Relaxed structures: VW2Ge2Si4

Films of VW2Ge2Si4 with (010) faces were cut to different thicknesses. Each has the bulk's composition, and bare surfaces. Indices refer to the conventional cell of the ordered crystal (Fmmm). The in-plane lattice was held at the bulk's, and all atoms relaxed.

The (010) surface of VW2Ge2Si4 (Fmmm), 4.0 Å film, relaxed in PBE (VASP):
9
Lattice="7.2766 0 0 -1.4461 4.3537 0 0 0 15.6632" pbc="T T F"
Ge 0 0 6.468
Si 4.411 1.465 6.625
Si 1.419 2.888 6.625
W 2.248 0.747 7.832
V -0.723 2.177 7.832
W 3.582 3.607 7.832
Si 4.411 1.465 9.038
Si 1.419 2.888 9.038
Ge 0 0 9.195

The (010) surface of VW2Ge2Si4 (Fmmm), 8.0 Å film, relaxed in PBE (VASP):
18
Lattice="7.2766 0 0 -1.4461 4.3537 0 0 0 19.6488" pbc="T T F"
Ge 0 0 6.283
Si 4.449 1.478 6.72
Si 1.382 2.876 6.72
V -0.723 2.177 7.836
W 2.228 0.74 7.883
W 3.602 3.614 7.883
Ge 0 0 9.1
Si 4.372 1.452 9.186
Si 1.459 2.902 9.186
Si 2.182 0.725 10.463
Ge -0.723 2.177 10.548
Si 3.649 3.629 10.463
V 0 0 11.813
W 4.325 1.437 11.765
W 1.505 2.917 11.765
Si 2.105 0.699 12.929
Si 3.726 3.655 12.929
Ge -0.723 2.177 13.366

The (010) surface of VW2Ge2Si4 (Fmmm), 12.0 Å film, relaxed in PBE (VASP):
27
Lattice="7.2766 0 0 -1.4461 4.3537 0 0 0 23.6343" pbc="T T F"
Ge 0 0 6.275
Si 4.427 1.47 6.698
Si 1.404 2.883 6.698
V -0.723 2.177 7.78
W 2.229 0.74 7.892
W 3.601 3.613 7.892
Ge 0 0 9.081
Si 4.36 1.448 9.17
Si 1.47 2.905 9.17
Si 2.178 0.724 10.509
Ge -0.723 2.177 10.478
Si 3.652 3.63 10.509
V 0 0 11.817
W 4.335 1.44 11.817
W 1.495 2.914 11.817
Si 2.178 0.724 13.126
Si 3.652 3.63 13.126
Ge -0.723 2.177 13.157
Si 4.36 1.448 14.465
Si 1.47 2.905 14.465
Ge 0 0 14.553
W 2.229 0.74 15.742
W 3.601 3.613 15.742
V -0.723 2.177 15.855
Si 4.427 1.47 16.937
Si 1.404 2.883 16.937
Ge 0 0 17.359

The (010) surface of VW2Ge2Si4 (Fmmm), 15.9 Å film, relaxed in PBE (VASP):
36
Lattice="7.2766 0 0 -1.4461 4.3537 0 0 0 27.6199" pbc="T T F"
Ge 0 0 6.269
Si 4.433 1.473 6.7
Si 1.397 2.881 6.7
V -0.723 2.177 7.787
W 2.229 0.74 7.889
W 3.602 3.613 7.889
Ge 0 0 9.081
Si 4.359 1.448 9.172
Si 1.471 2.906 9.172
Si 2.175 0.722 10.507
Ge -0.723 2.177 10.471
Si 3.656 3.631 10.507
V 0 0 11.798
W 4.337 1.441 11.82
W 1.493 2.913 11.82
Si 2.189 0.727 13.113
Ge -0.723 2.177 13.144
Si 3.641 3.627 13.113
Ge 0 0 14.476
Si 4.365 1.45 14.507
Si 1.466 2.904 14.507
W 2.216 0.736 15.8
V -0.723 2.177 15.822
W 3.614 3.618 15.8
Ge 0 0 17.149
Si 4.379 1.454 17.113
Si 1.452 2.899 17.113
Si 2.194 0.729 18.448
Si 3.636 3.625 18.448
Ge -0.723 2.177 18.539
W 4.325 1.437 19.731
W 1.506 2.917 19.731
V 0 0 19.832
Si 2.12 0.704 20.92
Si 3.71 3.649 20.92
Ge -0.723 2.177 21.351
